Relaxed structures: HfSnSSe3

In HfSnSSe3, one Se atom in 12 (site 1 of 3) was replaced by As or Sb. All runs used one cell of 24 atoms, in which the atoms and the lattice relaxed.

As substituting for Se (site 1 of 3) in HfSnSSe3 (P3m1), 1 in 12, spin-polarized, relaxed in PBE+D3(BJ) (VASP):
{"group": "P3m1", "cell": {"a": 7.47, "c": 11.782}, "sites": [["As", "1a", 0, 0, 0.3649], ["Hf", "1c", "2/3", "1/3", 0.5021], ["Hf", "3d", 0.1646, 0.3293, 0.5005], ["S", "1a", 0, 0, 0.8702], ["S", "3d", 0.5, 0, 0.8702], ["Se", "1b", "1/3", "2/3", 0.1311], ["Se", "1b", "1/3", "2/3", 0.6335], ["Se", "3d", 0.3319, 0.166, 0.1323], ["Se", "3d", 0.3344, 0.1672, 0.6357], ["Se", "3d", 0.5007, 0.0015, 0.3681], ["Sn", "1c", "2/3", "1/3", 0.9951], ["Sn", "3d", 0.1666, 0.3332, 0.9943]]}

Sb substituting for Se (site 1 of 3) in HfSnSSe3 (P3m1), 1 in 12, spin-polarized, relaxed in PBE+D3(BJ) (VASP):
{"group": "P3m1", "cell": {"a": 7.475, "c": 11.877}, "sites": [["Hf", "1c", "2/3", "1/3", 0.5029], ["Hf", "3d", 0.1682, 0.3363, 0.5052], ["S", "1a", 0, 0, 0.8731], ["S", "3d", 0.0046, 0.5023, 0.8705], ["Sb", "1a", 0, 0, 0.3392], ["Se", "1b", "1/3", "2/3", 0.132], ["Se", "1b", "1/3", "2/3", 0.6362], ["Se", "3d", 0.3323, 0.1661, 0.6356], ["Se", "3d", 0.3381, 0.169, 0.1317], ["Se", "3d", 0.5005, 0.0011, 0.3703], ["Sn", "1c", "2/3", "1/3", 0.9889], ["Sn", "3d", 0.1667, 0.3335, 0.996]]}
